Crystal record: Nb2Te2Se (C2/m)

The starting structure is a calculated one, made by putting other elements into a structure from the Materials Project or the Crystallography Open Database and relaxing it with the learned potential PET-OMat.

How was it computed?
r2SCAN: meta-GGA DFT (VASP), gave the structure
PBEsol: plane-wave DFT (VASP), relaxed for itself
GAM: plane-wave DFT (VASP), at the r2SCAN geometry

Computing times, on virtual CPUs of a shared Intel Xeon server
Method | k-points | One run
r2SCAN (VASP) | 10×10×10 | 7.5 min on 16 CPUs
PBEsol (VASP) | 10×10×10 | 3.4 min on 16 CPUs
GAM (VASP) | 10×10×10 | 6.2 min on 12 CPUs
One run is the wall time to compute the 10-atom cell from scratch, at fixed geometry with those k-points, plus any analysis of its bands, orbitals and charges, which differs between methods.

GAM is a nonseparable gradient functional of the Minnesota family, made for molecules, including those with transition metals. The density of states is a broadened average over interpolated bands, and can be 20% or more from the value at the Fermi level itself.

What does the calculation predict?
Method | Formation energy (eV/atom) | Volume per atom (Å³) | Density of states within 0.4 eV of E_F (states/eV per atom)
r2SCAN | −0.692 | 23.54 | 0.38
PBEsol | −0.634 | 22.10 | 0.42
GAM | n/a | n/a | 0.43

It has no band gap in r2SCAN, and the states at the Fermi level are mainly Nb d. The machine-learned potential SevenNet-0 has no result, as it relaxes the crystal to another structure.

Where are the atoms?
data_Nb2Te2Se
_symmetry_space_group_name_H-M 'C2/m'
_symmetry_Int_Tables_number 12
_cell_length_a 15.108
_cell_length_b 3.535
_cell_length_c 10.43
_cell_angle_alpha 90
_cell_angle_beta 122.3
_cell_angle_gamma 90
loop_
_atom_site_label
_atom_site_fract_x
_atom_site_fract_y
_atom_site_fract_z
Se1 0.6319 0 0.1584
Nb1 0.1689 0 0.3726
Nb2 0.2546 0 0.1283
Te1 0.0891 0 0.8309
Te2 0.374 0 0.4612